Relaxed structures: Cd3ZnSe4

In Cd3ZnSe4, every Zn atom was replaced by Be, Mg, Mn or Hg. Each began in the structure of Cd3ZnSe4, and the atoms and the lattice relaxed within its symmetry.

Cd3ZnSe4 (R3m), relaxed in AM05 (VASP):
{"group": "R3m", "cell": {"a": 4.238, "c": 41.766}, "sites": [["Cd", "3a", 0, 0, 0.0031], ["Cd", "3a", 0, 0, 0.2503], ["Cd", "3a", 0, 0, 0.4977], ["Se", "3a", 0, 0, 0.0664], ["Se", "3a", 0, 0, 0.3135], ["Se", "3a", 0, 0, 0.5608], ["Se", "3a", 0, 0, 0.8084], ["Zn", "3a", 0, 0, 0.7498]]}

Cd3ZnSe4 (R3m), relaxed in r2SCAN+rVV10 (our DFT code):
{"group": "R3m", "cell": {"a": 4.222, "c": 41.751}, "sites": [["Cd", "3a", 0, 0, 0.0033], ["Cd", "3a", 0, 0, 0.2505], ["Cd", "3a", 0, 0, 0.4977], ["Se", "3a", 0, 0, 0.0665], ["Se", "3a", 0, 0, 0.3134], ["Se", "3a", 0, 0, 0.5607], ["Se", "3a", 0, 0, 0.8081], ["Zn", "3a", 0, 0, 0.7497]]}

Cd3ZnSe4 (R3m), relaxed in OFR2 (VASP):
{"group": "R3m", "cell": {"a": 4.217, "c": 41.688}, "sites": [["Cd", "3a", 0, 0, 0.0034], ["Cd", "3a", 0, 0, 0.2505], ["Cd", "3a", 0, 0, 0.4977], ["Se", "3a", 0, 0, 0.0666], ["Se", "3a", 0, 0, 0.3135], ["Se", "3a", 0, 0, 0.5607], ["Se", "3a", 0, 0, 0.8081], ["Zn", "3a", 0, 0, 0.7497]]}

Cd3ZnSe4 (R3m), relaxed in HSE12s (our DFT code):
{"group": "R3m", "cell": {"a": 4.258, "c": 41.955}, "sites": [["Cd", "3a", 0, 0, 0.0029], ["Cd", "3a", 0, 0, 0.2503], ["Cd", "3a", 0, 0, 0.4978], ["Se", "3a", 0, 0, 0.0662], ["Se", "3a", 0, 0, 0.3134], ["Se", "3a", 0, 0, 0.5609], ["Se", "3a", 0, 0, 0.8086], ["Zn", "3a", 0, 0, 0.7499]]}

Cd3BeSe4 (R3m), relaxed in r2SCAN+rVV10 (our DFT code):
{"group": "R3m", "cell": {"a": 4.128, "c": 41.428}, "sites": [["Be", "3a", 0, 0, 0.249], ["Cd", "3a", 0, 0, 0.5042], ["Cd", "3a", 0, 0, 0.749], ["Cd", "3a", 0, 0, 0.9937], ["Se", "3a", 0, 0, 0.1961], ["Se", "3a", 0, 0, 0.4414], ["Se", "3a", 0, 0, 0.6862], ["Se", "3a", 0, 0, 0.9303]]}

Cd3BeSe4 (R3m), relaxed in HSE12s (our DFT code):
{"group": "R3m", "cell": {"a": 4.158, "c": 41.46}, "sites": [["Be", "3a", 0, 0, 0.2488], ["Cd", "3a", 0, 0, 0.5045], ["Cd", "3a", 0, 0, 0.7493], ["Cd", "3a", 0, 0, 0.9939], ["Se", "3a", 0, 0, 0.196], ["Se", "3a", 0, 0, 0.4413], ["Se", "3a", 0, 0, 0.686], ["Se", "3a", 0, 0, 0.9303]]}

Cd3MgSe4 (R3m), relaxed in r2SCAN+rVV10 (our DFT code):
{"group": "R3m", "cell": {"a": 4.286, "c": 41.944}, "sites": [["Cd", "3a", 0, 0, 0.501], ["Cd", "3a", 0, 0, 0.7499], ["Cd", "3a", 0, 0, 0.9985], ["Mg", "3a", 0, 0, 0.2506], ["Se", "3a", 0, 0, 0.1894], ["Se", "3a", 0, 0, 0.4381], ["Se", "3a", 0, 0, 0.687], ["Se", "3a", 0, 0, 0.9354]]}

Cd3MgSe4 (R3m), relaxed in HSE12s (our DFT code):
{"group": "R3m", "cell": {"a": 4.309, "c": 42.162}, "sites": [["Cd", "3a", 0, 0, 0.0014], ["Cd", "3a", 0, 0, 0.2501], ["Cd", "3a", 0, 0, 0.4989], ["Mg", "3a", 0, 0, 0.7495], ["Se", "3a", 0, 0, 0.0645], ["Se", "3a", 0, 0, 0.3131], ["Se", "3a", 0, 0, 0.5619], ["Se", "3a", 0, 0, 0.8106]]}

Cd3MnSe4 (R3m), spin-polarized, not the ground state, relaxed in PBEsol (our DFT code):
{"group": "R3m", "cell": {"a": 4.26, "c": 41.453}, "sites": [["Cd", "3a", 0, 0, 0.0024], ["Cd", "3a", 0, 0, 0.2502], ["Cd", "3a", 0, 0, 0.4981], ["Mn", "3a", 0, 0, 0.749], ["Se", "3a", 0, 0, 0.0661], ["Se", "3a", 0, 0, 0.3136], ["Se", "3a", 0, 0, 0.5615], ["Se", "3a", 0, 0, 0.8091]]}

Cd3MnSe4 (R3m), spin-polarized, not the ground state, relaxed in r2SCAN (our DFT code):
{"group": "R3m", "cell": {"a": 4.3, "c": 41.983}, "sites": [["Cd", "3a", 0, 0, 0.5015], ["Cd", "3a", 0, 0, 0.7498], ["Cd", "3a", 0, 0, 0.9981], ["Mn", "3a", 0, 0, 0.2507], ["Se", "3a", 0, 0, 0.1902], ["Se", "3a", 0, 0, 0.4383], ["Se", "3a", 0, 0, 0.6867], ["Se", "3a", 0, 0, 0.9347]]}

Cd3MnSe4 (R3m), spin-polarized, not the ground state, relaxed in AM05 (VASP):
{"group": "R3m", "cell": {"a": 4.282, "c": 41.7}, "sites": [["Cd", "3a", 0, 0, 0.0024], ["Cd", "3a", 0, 0, 0.2502], ["Cd", "3a", 0, 0, 0.4982], ["Mn", "3a", 0, 0, 0.7491], ["Se", "3a", 0, 0, 0.066], ["Se", "3a", 0, 0, 0.3136], ["Se", "3a", 0, 0, 0.5615], ["Se", "3a", 0, 0, 0.8091]]}

Cd3MnSe4 (R3m), spin-polarized, not the ground state, relaxed in r2SCAN+rVV10 (our DFT code):
{"group": "R3m", "cell": {"a": 4.278, "c": 41.755}, "sites": [["Cd", "3a", 0, 0, 0.002], ["Cd", "3a", 0, 0, 0.2502], ["Cd", "3a", 0, 0, 0.4985], ["Mn", "3a", 0, 0, 0.7492], ["Se", "3a", 0, 0, 0.0654], ["Se", "3a", 0, 0, 0.3133], ["Se", "3a", 0, 0, 0.5617], ["Se", "3a", 0, 0, 0.8098]]}

Cd3MnSe4 (R3m), spin-polarized, not the ground state, relaxed in HSE12s (our DFT code):
{"group": "R3m", "cell": {"a": 4.315, "c": 42.162}, "sites": [["Cd", "3a", 0, 0, 0.501], ["Cd", "3a", 0, 0, 0.7499], ["Cd", "3a", 0, 0, 0.9987], ["Mn", "3a", 0, 0, 0.2505], ["Se", "3a", 0, 0, 0.1893], ["Se", "3a", 0, 0, 0.438], ["Se", "3a", 0, 0, 0.6869], ["Se", "3a", 0, 0, 0.9356]]}

Cd3MnSe4 (R3m), spin-polarized, not the ground state, relaxed in LDA (CP2K):
{"group": "R3m", "cell": {"a": 4.229, "c": 41.092}, "sites": [["Cd", "3a", 0, 0, 0.502], ["Cd", "3a", 0, 0, 0.7498], ["Cd", "3a", 0, 0, 0.9973], ["Mn", "3a", 0, 0, 0.2513], ["Se", "3a", 0, 0, 0.1912], ["Se", "3a", 0, 0, 0.4385], ["Se", "3a", 0, 0, 0.6863], ["Se", "3a", 0, 0, 0.9336]]}

Cd3HgSe4 (R3m), relaxed in r2SCAN+rVV10 (our DFT code):
{"group": "R3m", "cell": {"a": 4.325, "c": 42.294}, "sites": [["Cd", "3a", 0, 0, 0.2499], ["Cd", "3a", 0, 0, 0.5001], ["Cd", "3a", 0, 0, 0.9996], ["Hg", "3a", 0, 0, 0.7502], ["Se", "3a", 0, 0, 0.0621], ["Se", "3a", 0, 0, 0.3124], ["Se", "3a", 0, 0, 0.5627], ["Se", "3a", 0, 0, 0.8131]]}

Cd3HgSe4 (R3m), relaxed in HSE12s (our DFT code):
{"group": "R3m", "cell": {"a": 4.347, "c": 42.554}, "sites": [["Cd", "3a", 0, 0, 0.2499], ["Cd", "3a", 0, 0, 0.5], ["Cd", "3a", 0, 0, 0.9997], ["Hg", "3a", 0, 0, 0.7501], ["Se", "3a", 0, 0, 0.0623], ["Se", "3a", 0, 0, 0.3125], ["Se", "3a", 0, 0, 0.5626], ["Se", "3a", 0, 0, 0.8128]]}
